Trigonal LiGaSe2 from first principles

LiGaSe2 was built from CuGaSe2 (P3m1) by replacing Cu by Li.

Structure relaxed by r2SCAN in our DFT code. Also run on that structure: the hybrid HSE06 (our DFT code). Relaxed separately: PBEsol (our DFT code) and the machine-learned potential PET-OMat-S.

Computing times, on virtual CPUs of a shared AMD EPYC server
Method | k-points | One run
r2SCAN (our DFT code) | 11×11×6 | 48 s on 1 CPU
r2SCAN (GPAW) | 11×11×6 | not given
PBEsol (our DFT code) | 11×11×6 | 30 s on 1 CPU
MS2 (GPAW) | 11×11×6 | not given
MS-PBEl (VASP) | 11×11×6 | not given
HSE06 (our DFT code) | 10×10×6 | 50 s on 6 CPUs
PET-OMat-S | n/a | under 1 s on 1 CPU
One run is the wall time to compute the 4-atom cell from scratch, at fixed geometry with those k-points, plus any analysis of its bands, orbitals and charges, which differs between methods.

data_LiGaSe2
_symmetry_space_group_name_H-M 'P3m1'
_symmetry_Int_Tables_number 156
_cell_length_a 3.995
_cell_length_b 3.995
_cell_length_c 6.748
_cell_angle_alpha 90
_cell_angle_beta 90
_cell_angle_gamma 120
loop_
_atom_site_label
_atom_site_fract_x
_atom_site_fract_y
_atom_site_fract_z
Li1 0 0 0.0046
Ga1 0.3333 0.6667 0.4436
Se1 0 0 0.6028
Se2 0.3333 0.6667 0.1065

Li has 4 Se at 2.41 to 2.71 Å; Ga has 4 Se at 2.28 to 2.54 Å.

Band gap (eV): r2SCAN gives 0.38, HSE06 gives 0.88, PBEsol gives 0.00
Formation energy (eV/atom): r2SCAN gives −0.942, PBEsol gives −0.777, PET-OMat-S gives −0.816
Volume per atom (Å³): r2SCAN gives 23.32, PBEsol gives 22.91, PET-OMat-S gives 24.16
Bulk modulus (GPa): PBEsol gives 35, PET-OMat-S gives 29
Harmonic-mean electron mass (m_e): r2SCAN gives 0.139, HSE06 gives 0.148
Harmonic-mean hole mass (m_e): r2SCAN gives 0.63, HSE06 gives 0.66
Shear modulus (GPa): PBEsol gives 13, PET-OMat-S gives 14
Debye temperature from elasticity (K): PBEsol gives 208, PET-OMat-S gives 212

In r2SCAN the gap is direct; the valence edge is mainly Se p; the conduction edge is mainly Ga s and Se s.

A sample of this composition has been made, with a cell that fits I-42d (Jomaa, 2023).

At 0 K, PBEsol finds no imaginary vibration at the zone centre.